Computed properties of WNiAl (Cmmm)

The starting structure is that of TiAl2 (Cmmm), with Ti replaced by W and half of the Al replaced by Ni in one ordered arrangement.

The geometry is from r2SCAN (our DFT code, 500 eV cutoff) under symmetry constraints. Single-point runs followed with the hybrid HSE06 (our DFT code) and the hybrid HISS+SOC (our DFT code). Values from PBEsol (our DFT code) follow a separate relaxation.

Computing times, on virtual CPUs of a shared AMD EPYC server
Method | k-points | One run
r2SCAN (our DFT code) | 11×11×10 | 98 s on 1 CPU
r2SCAN (VASP) | 11×11×10 | not given
PBEsol (our DFT code) | 11×11×10 | 59 s on 1 CPU
r2SCAN+rVV10 (our DFT code) | 11×11×10 | 81 s on 1 CPU
HSE06 (our DFT code) | 10×10×10 | 3.4 min on 8 CPUs
HISS+SOC (our DFT code) | 10×10×10 | 5.4 min on 16 CPUs
One run is the wall time to compute the 6-atom cell from scratch, at fixed geometry with those k-points, plus any analysis of its bands, orbitals and charges, which differs between methods.

The properties listed below are for a state with no moment on Ni. HSE06 tends to make a metal's bands too wide and its moments too large, so a GGA is often nearer to measurement. HISS+SOC tends to make a metal's bands too wide and its moments too large, so a GGA is often nearer to measurement. HISS is a doubly range-separated hybrid on PBE, with exact exchange only at middle range. The density of states is a broadened average over interpolated bands, and can be 20% or more from the value at the Fermi level itself.

The crystal is orthorhombic (Cmmm). Its primitive cell in fractional coordinates:
a, b, c = 5.321, 5.321, 4.06 Å; α, β, γ = 90°, 90°, 135.23°
Al 0.6473 0.3527 0.5
Al 0.3527 0.6473 0.5
Ni 0.5 0.5 0
Ni 0 0 0.5
W 0.8333 0.1667 0
W 0.1667 0.8333 0

Property | Method and value
Formation energy (eV/atom) | r2SCAN gives −0.144, PBEsol gives −0.155
Volume per atom (Å³) | r2SCAN gives 13.49, PBEsol gives 13.39
Bulk modulus (GPa) | PBEsol gives 217
Density of states at E_F (states/eV per atom) | r2SCAN gives 0.59, HSE06 gives 0.40, PBEsol gives 0.63, HISS+SOC gives 0.35
Shear modulus (GPa) | PBEsol gives 73
Debye temperature from elasticity (K) | PBEsol gives 360
Highest phonon at Γ (cm⁻¹) | PBEsol gives 345

It has no band gap in r2SCAN, and the states at the Fermi level are mainly W d and Ni d. It has none in HSE06 or HISS+SOC either. The force field EAM has no result, as it relaxes the parent to another structure.

At 0 K, PBEsol finds no imaginary vibration at the zone centre.